Computed properties of MgRuIn2 (Cmcm)

The starting structure is a calculated one from the Alexandria database (agm002344684).

Method
We optimised the atoms and lattice with plane-wave r2SCAN in our DFT code, keeping the symmetry. We then ran the hybrid HSE06 (our DFT code) on the result. For comparison we relaxed it with PBEsol (our DFT code) and the machine-learned potential SevenNet-0.

Computing times, on virtual CPUs of a shared Intel Xeon server
Method | k-points | One run
r2SCAN (our DFT code) | 11×11×4 | 2.8 min on 1 CPU
r2SCAN (VASP) | 11×11×4 | not given
PBEsol (our DFT code) | 11×11×4 | 69 s on 1 CPU
r2SCAN+rVV10 (our DFT code) | 11×11×4 | 98 s on 4 CPUs
HSE06 (our DFT code) | 10×10×4 | 1.7 min on 8 CPUs
HSE12s (our DFT code) | 10×10×4 | 1.7 min on 8 CPUs
SevenNet-0 | n/a | under 1 s on 1 CPU
One run is the wall time to compute the 8-atom cell from scratch, at fixed geometry with those k-points, plus any analysis of its bands, orbitals and charges, which differs between methods.

HSE06 tends to make a metal's bands too wide and its moments too large, so a GGA is often nearer to measurement. The density of states is a broadened average over interpolated bands, and can be 20% or more from the value at the Fermi level itself.

Structure
The crystal is orthorhombic (Cmcm). Its primitive cell in POSCAR format:
MgRuIn2
1.0
1.7246 -5.2362 0
1.7246 5.2362 0
0 0 8.6854
Mg Ru In
2 2 4
Direct
0.9503 0.0497 0.25
0.0497 0.9503 0.75
0.2435 0.7565 0.25
0.7565 0.2435 0.75
0.637 0.363 0.0461
0.363 0.637 0.9539
0.363 0.637 0.5461
0.637 0.363 0.4539

Properties
Property | r2SCAN | HSE06 | PBEsol | SevenNet-0
Formation energy (eV/atom) | −0.117 | n/a | −0.066 | −0.125
Volume per atom (Å³) | 19.61 | n/a | 19.25 | 20.08
Bulk modulus (GPa) | n/a | n/a | 88 | 68
Density of states at E_F (states/eV per atom) | 0.28 | 0.21 | 0.33 | n/a
Shear modulus (GPa) | n/a | n/a | 39 | 19
Debye temperature from elasticity (K) | n/a | n/a | 282 | 199
Highest phonon at Γ (cm⁻¹) | n/a | n/a | 237 | 191

It has no band gap in r2SCAN, and the states at the Fermi level are mainly In p and Ru d. It has none in HSE06 or HSE12s either.

Stability
At 0 K, PBEsol finds no imaginary vibration at the zone centre.